Relaxed structures: MgO2

In MgO2, a fraction x of the Mg atoms was replaced by Ca. Every composition used one cell of 12 atoms with 4 of these sites, and the atoms and the lattice relaxed.

MgO2 (Pa-3), relaxed in HSE06 (VASP):
{"group": "Pa-3", "cell": {"a": 4.831}, "sites": [["Mg", "4a", 0, 0, 0], ["O", "8c", 0.0877, 0.5877, 0.9123]]}

CaMg3O8 (R-3), relaxed in HSE06 (VASP):
{"group": "R-3", "cell": {"a": 7.022, "c": 8.609}, "sites": [["Ca", "3a", 0, 0, 0], ["Mg", "9e", 0, 0.5, 0], ["O", "6c", 0, 0, 0.4139], ["O", "18f", 0.035, 0.4194, 0.5155]]}

CaMg3O8 (R-3), relaxed in PBEsol (VASP):
{"group": "R-3", "cell": {"a": 7.003, "c": 8.635}, "sites": [["Ca", "3a", 0, 0, 0], ["Mg", "9e", 0, 0.5, 0], ["O", "6c", 0, 0, 0.4129], ["O", "18f", 0.0372, 0.4195, 0.5159]]}

CaMg3O8 (R-3), relaxed in r2SCAN (VASP):
{"group": "R-3", "cell": {"a": 7.008, "c": 8.615}, "sites": [["Ca", "3a", 0, 0, 0], ["Mg", "9e", 0, 0.5, 0], ["O", "6c", 0, 0, 0.412], ["O", "18f", 0.0352, 0.4172, 0.5152]]}

CaMgO4 (P21/c), relaxed in HSE06 (VASP):
{"group": "P2_1/c", "cell": {"a": 5.109, "b": 5.057, "c": 5.176, "beta": 90.3}, "sites": [["Ca", "2a", 0, 0, 0], ["Mg", "2d", 0.5, 0, 0.5], ["O", "4e", 0.1081, 0.0574, 0.5745], ["O", "4e", 0.4486, 0.5963, 0.5949]]}

CaMgO4 (P21/c), relaxed in r2SCAN (VASP):
{"group": "P2_1/c", "cell": {"a": 5.127, "b": 5.015, "c": 5.175, "beta": 90.97}, "sites": [["Ca", "2a", 0, 0, 0], ["Mg", "2d", 0.5, 0, 0.5], ["O", "4e", 0.1125, 0.0537, 0.5774], ["O", "4e", 0.4486, 0.5984, 0.597]]}

Ca3MgO8 (R-3), relaxed in PBEsol (VASP):
{"group": "R-3", "cell": {"a": 7.456, "c": 8.991}, "sites": [["Ca", "9e", 0, 0.5, 0], ["Mg", "3a", 0, 0, 0], ["O", "6c", 0, 0, 0.418], ["O", "18f", 0.0656, 0.2658, 0.8718]]}

Ca3MgO8 (R-3), relaxed in r2SCAN (VASP):
{"group": "R-3", "cell": {"a": 7.481, "c": 9.035}, "sites": [["Ca", "9e", 0, 0.5, 0], ["Mg", "3a", 0, 0, 0], ["O", "6c", 0, 0, 0.4179], ["O", "18f", 0.0657, 0.2645, 0.8723]]}

CaO2 (Pa-3), relaxed in HSE06 (VASP):
{"group": "Pa-3", "cell": {"a": 5.429}, "sites": [["Ca", "4a", 0, 0, 0], ["O", "8c", 0.0784, 0.5784, 0.9216]]}

CaO2 (Pa-3), relaxed in PBEsol (VASP):
{"group": "Pa-3", "cell": {"a": 5.396}, "sites": [["Ca", "4a", 0, 0, 0], ["O", "8c", 0.0797, 0.5797, 0.9203]]}
